MgSiSe3 (C2/c)

MgSiSe3 was modelled from MgSiO3 (C2/c) by replacing O by Se.

Structure relaxed by r2SCAN in the program VASP. Also run on that structure: the hybrid HSE06 (VASP). Relaxed separately: PBEsol (VASP) and the machine-learned potential SevenNet-l3i5.

Computing times, on virtual CPUs of a shared AMD EPYC server
Method | k-points | One run
r2SCAN (VASP) | 3×3×4 | not given
r2SCAN (GPAW) | 3×3×4 | 16 min on 8 CPUs
PBEsol (VASP) | 3×3×4 | not given
r2SCAN+rVV10 (VASP) | 3×3×4 | not given
TASK (VASP) | 3×3×4 | not given
B3PW91 (VASP) | 2×2×2 | not given
HSE06 (VASP) | 3×3×3 | not given
SevenNet-l3i5 | n/a | under 1 s on 1 CPU
One run is the wall time to compute the 20-atom cell from scratch, at fixed geometry with those k-points, plus any analysis of its bands, orbitals and charges, which differs between methods. Semilocal runs correct the energies, forces and stresses of HSE06 (VASP) for a coarse k-mesh, and a single run's time leaves them out.

The HSE06 k-mesh is coarse, which can put its gap about 0.05 eV off.

Monoclinic, C2/c (No. 15), with a = 12.633 Å, b = 11.748 Å, c = 6.581 Å, β = 104.2°
Se 8f (0.3669, 0.2469, 0.380), 8f (0.1125, 0.0845, 0.147), 8f (0.1349, 0.4290, 0.079)
Mg 4e (0, 0.1071, 3/4), 4e (0, 0.2694, 1/4)
Si 8f (0.2981, 0.0865, 0.218)

Mg has 6 Se at 2.60 to 2.94 Å; Si has 4 Se at 2.23 to 2.32 Å.

Property | r2SCAN | HSE06 | PBEsol | SevenNet-l3i5
Band gap (eV) | 1.89 | 2.32 | 1.43 | n/a
Formation energy (eV/atom) | −0.815 | n/a | −0.675 | −0.683
Volume per atom (Å³) | 23.67 | n/a | 23.33 | 24.44
Bulk modulus (GPa) | n/a | n/a | n/a | 35
Harmonic-mean electron mass (m_e) | 0.273 | n/a | 0.209 | n/a
Harmonic-mean hole mass (m_e) | 1.03 | n/a | 1.13 | n/a

In r2SCAN the gap is indirect; the valence edge is mainly Se p; the conduction edge is mainly Se s, Si s and Se p. TASK in the program VASP disagrees on the harmonic-mean electron mass, giving 0.501 m_e.

At 0 K, SevenNet-l3i5 finds no imaginary vibration in a supercell of 40 atoms.